Crystal record: Ba3Mg5ZnSb6 (P31m)

This crystal was derived from BaZn2Sb2 (P-3m1) by replacing 83.3% of the Zn by Mg in an ordered pattern.

How was it computed?
The geometry is from r2SCAN (VASP, 520 eV cutoff) under symmetry constraints. Single-point runs followed with the hybrid HSE06 (VASP). Values from PBEsol (VASP) follow a separate relaxation.

Computing times, on virtual CPUs of a shared Intel Xeon server
Method | k-points | One run
r2SCAN (VASP) | 5×5×4 | not given
r2SCAN (GPAW) | 5×5×4 | 51 min on 8 CPUs
PBEsol (VASP) | 5×5×4 | not given
HSE06 (VASP) | 6×6×4 | not given
One run is the wall time to compute the 15-atom cell from scratch, at fixed geometry with those k-points, plus any analysis of its bands, orbitals and charges, which differs between methods. HSE06 (VASP) takes its exact exchange from every second k-point along each axis.

Spin-orbit coupling is left out of the properties listed below, though the crystal holds Sb.

What does the calculation predict?
Band gap (eV): r2SCAN gives 1.07, HSE06 gives 1.26, PBEsol gives 0.71
Formation energy (eV/atom): r2SCAN gives −0.899, PBEsol gives −0.727
Volume per atom (Å³): r2SCAN gives 31.98, PBEsol gives 31.04
Harmonic-mean electron mass (m_e): r2SCAN gives 0.332, PBEsol gives 0.308

In r2SCAN the gap is indirect; the valence edge is mainly Sb p.

What is known of its stability?
At 0 K, the machine-learned potential PET-OMat-S finds no imaginary vibration at the zone centre. Its r2SCAN energy of mixing from BaZn2Sb2 and BaMg2Sb2 in the P-3m1 structure is +5 meV/atom.

Where are the atoms?
The crystal is trigonal (P31m). Its primitive cell in extended XYZ format, in Å:
15
Lattice="0 8.2328 0 -7.1298 -4.1164 0 0 0 8.1711" pbc="T T T"
Mg -0.011 2.738 3.082
Mg -4.742 2.738 3.082
Mg -2.377 -1.359 3.082
Mg -4.753 -2.744 5.084
Mg 0 5.489 5.084
Zn -2.377 1.372 5.114
Sb -0.06 2.71 5.954
Sb -4.693 2.71 5.954
Sb -2.377 -1.303 5.954
Sb -4.753 -2.744 2.196
Sb -2.377 1.372 2.26
Sb 0 5.489 2.196
Ba -0.005 0.003 8.167
Ba -4.748 0.003 8.167
Ba -2.377 4.111 8.167